Relaxed structures: W3MoO12

The amount of N in W3MoO12 was varied, by putting it in place of one O atom (site 4 of 6) in cells of 32 and 16 atoms. In each cell the atoms and the lattice relaxed.

N substituting for O (site 4 of 6) in W3MoO12 (P4), 4.17% N, spin-polarized, relaxed in PBE:
{"group": "I4", "cell": {"a": 7.513, "c": 16.173}, "sites": [["Mo", "2a", 0, 0, 0.1077], ["Mo", "2a", 0, 0, 0.6074], ["N", "2a", 0, 0, 0.7454], ["O", "2a", 0, 0, 0.0013], ["O", "2a", 0, 0, 0.2504], ["O", "2a", 0, 0, 0.4996], ["O", "4b", 0, 0.5, 0.0012], ["O", "4b", 0, 0.5, 0.2511], ["O", "8c", 0.0261, 0.7503, 0.1254], ["O", "8c", 0.0264, 0.7496, 0.6242], ["O", "8c", 0.027, 0.2501, 0.3759], ["O", "8c", 0.0274, 0.2508, 0.8742], ["W", "2a", 0, 0, 0.358], ["W", "2a", 0, 0, 0.856], ["W", "4b", 0, 0.5, 0.1427], ["W", "4b", 0, 0.5, 0.3928]]}

N substituting for O (site 4 of 6) in W3MoO12 (P4), 8.33% N, spin-polarized, relaxed in PBE:
16
Lattice="5.3541 0 0 0 5.3541 0 0 0 8.058" pbc="T T T"
W 0 0 1.741
O 1.375 1.29 2.02
O 4.064 1.375 2.02
O 1.29 3.979 2.02
O 3.979 4.064 2.02
W 2.677 2.677 2.291
O 0 0 4.011
N 2.677 2.677 4.081
W 0 0 5.769
O 1.334 1.337 6.044
O 4.017 1.334 6.044
O 1.337 4.02 6.044
O 4.02 4.017 6.044
Mo 2.677 2.677 6.298
O 0 0 8.036
O 2.677 2.677 8.038
